Relaxed structures: Sc5PSe4

A uniaxial stress strained Sc5PSe4 along [100]. Positive strain is tensile. Indices refer to the conventional cell of the ordered crystal (I4/m). On the cubic axes of the simpler crystal in which P and Se aren't told apart, [100] is of the type <310>. The atoms and the rest of the lattice relaxed, so that the only stress is the imposed one.

Sc5PSe4 (I4/m), -1.6% uniaxial strain along [100], relaxed in r2SCAN (VASP):
{"group": "C2/m", "cell": {"a": 12.102, "b": 5.436, "c": 8.496, "beta": 134.17}, "sites": [["P", "2b", 0, 0.5, 0], ["Sc", "2a", 0, 0, 0], ["Sc", "4i", 0.0932, 0.5, 0.3729], ["Sc", "4i", 0.2237, 0, 0.8171], ["Se", "4i", 0.0955, 0, 0.3992], ["Se", "4i", 0.1975, 0.5, 0.7924]]}

Sc5PSe4 (I4/m), -1.6% uniaxial strain along [100], relaxed in PBEsol (VASP):
{"group": "C2/m", "cell": {"a": 11.917, "b": 5.37, "c": 8.378, "beta": 134.05}, "sites": [["P", "2b", 0, 0.5, 0], ["Sc", "2a", 0, 0, 0], ["Sc", "4i", 0.0955, 0.5, 0.378], ["Sc", "4i", 0.2202, 0, 0.8162], ["Se", "4i", 0.095, 0, 0.3991], ["Se", "4i", 0.1971, 0.5, 0.7916]]}

Sc5PSe4 (I4/m), -0.8% uniaxial strain along [100], relaxed in r2SCAN (VASP):
{"group": "C2/m", "cell": {"a": 12.158, "b": 5.431, "c": 8.565, "beta": 134.6}, "sites": [["P", "2b", 0, 0.5, 0], ["Sc", "2a", 0, 0, 0], ["Sc", "4i", 0.0931, 0.5, 0.3714], ["Sc", "4i", 0.2234, 0, 0.8166], ["Se", "4i", 0.0955, 0, 0.3989], ["Se", "4i", 0.1972, 0.5, 0.7923]]}

Sc5PSe4 (I4/m), -0.8% uniaxial strain along [100], relaxed in PBEsol (VASP):
{"group": "C2/m", "cell": {"a": 11.979, "b": 5.367, "c": 8.446, "beta": 134.53}, "sites": [["P", "2b", 0, 0.5, 0], ["Sc", "2a", 0, 0, 0], ["Sc", "4i", 0.0955, 0.5, 0.377], ["Sc", "4i", 0.22, 0, 0.8158], ["Se", "4i", 0.0949, 0, 0.3987], ["Se", "4i", 0.1968, 0.5, 0.7913]]}

Sc5PSe4 (I4/m), +0.8% uniaxial strain along [100], relaxed in r2SCAN (VASP):
{"group": "C2/m", "cell": {"a": 12.231, "b": 5.422, "c": 8.615, "beta": 134.63}, "sites": [["P", "2b", 0, 0.5, 0], ["Sc", "2a", 0, 0, 0], ["Sc", "4i", 0.0926, 0.5, 0.3698], ["Sc", "4i", 0.2246, 0, 0.8172], ["Se", "4i", 0.0958, 0, 0.3992], ["Se", "4i", 0.1971, 0.5, 0.7926]]}

Sc5PSe4 (I4/m), +0.8% uniaxial strain along [100], relaxed in PBEsol (VASP):
{"group": "C2/m", "cell": {"a": 12.042, "b": 5.36, "c": 8.489, "beta": 134.55}, "sites": [["P", "2b", 0, 0.5, 0], ["Sc", "2a", 0, 0, 0], ["Sc", "4i", 0.0952, 0.5, 0.3758], ["Sc", "4i", 0.2209, 0, 0.8163], ["Se", "4i", 0.095, 0, 0.3989], ["Se", "4i", 0.1966, 0.5, 0.7913]]}

Sc5PSe4 (I4/m), +1.6% uniaxial strain along [100], relaxed in r2SCAN (VASP):
{"group": "C2/m", "cell": {"a": 12.254, "b": 5.417, "c": 8.596, "beta": 134.28}, "sites": [["P", "2b", 0, 0.5, 0], ["Sc", "2a", 0, 0, 0], ["Sc", "4i", 0.0923, 0.5, 0.3698], ["Sc", "4i", 0.2262, 0, 0.8184], ["Se", "4i", 0.0962, 0, 0.3999], ["Se", "4i", 0.1973, 0.5, 0.7929]]}

Sc5PSe4 (I4/m), +1.6% uniaxial strain along [100], relaxed in PBEsol (VASP):
{"group": "C2/m", "cell": {"a": 12.049, "b": 5.356, "c": 8.467, "beta": 134.12}, "sites": [["P", "2b", 0, 0.5, 0], ["Sc", "2a", 0, 0, 0], ["Sc", "4i", 0.0949, 0.5, 0.3758], ["Sc", "4i", 0.2221, 0, 0.8173], ["Se", "4i", 0.0952, 0, 0.3994], ["Se", "4i", 0.1969, 0.5, 0.7915]]}

Sc5PSe4 (I4/m), +1.6% uniaxial strain along [100], other dimensions held, relaxed in r2SCAN (VASP):
{"group": "C2/m", "cell": {"a": 12.309, "b": 5.428, "c": 8.635, "beta": 134.55}, "sites": [["P", "2b", 0, 0.5, 0], ["Sc", "2a", 0, 0, 0], ["Sc", "4i", 0.0922, 0.5, 0.8152], ["Sc", "4i", 0.2265, 0, 0.6347], ["Se", "4i", 0.0962, 0, 0.7927], ["Se", "4i", 0.1973, 0.5, 0.6015]]}

Sc5PSe4 (I4/m), +1.6% uniaxial strain along [100], other dimensions held, relaxed in PBEsol (VASP):
{"group": "C2/m", "cell": {"a": 12.137, "b": 5.364, "c": 8.514, "beta": 134.55}, "sites": [["P", "2b", 0, 0.5, 0], ["Sc", "2a", 0, 0, 0], ["Sc", "4i", 0.0952, 0.5, 0.8147], ["Sc", "4i", 0.2228, 0, 0.6284], ["Se", "4i", 0.0949, 0, 0.7909], ["Se", "4i", 0.1967, 0.5, 0.6016]]}
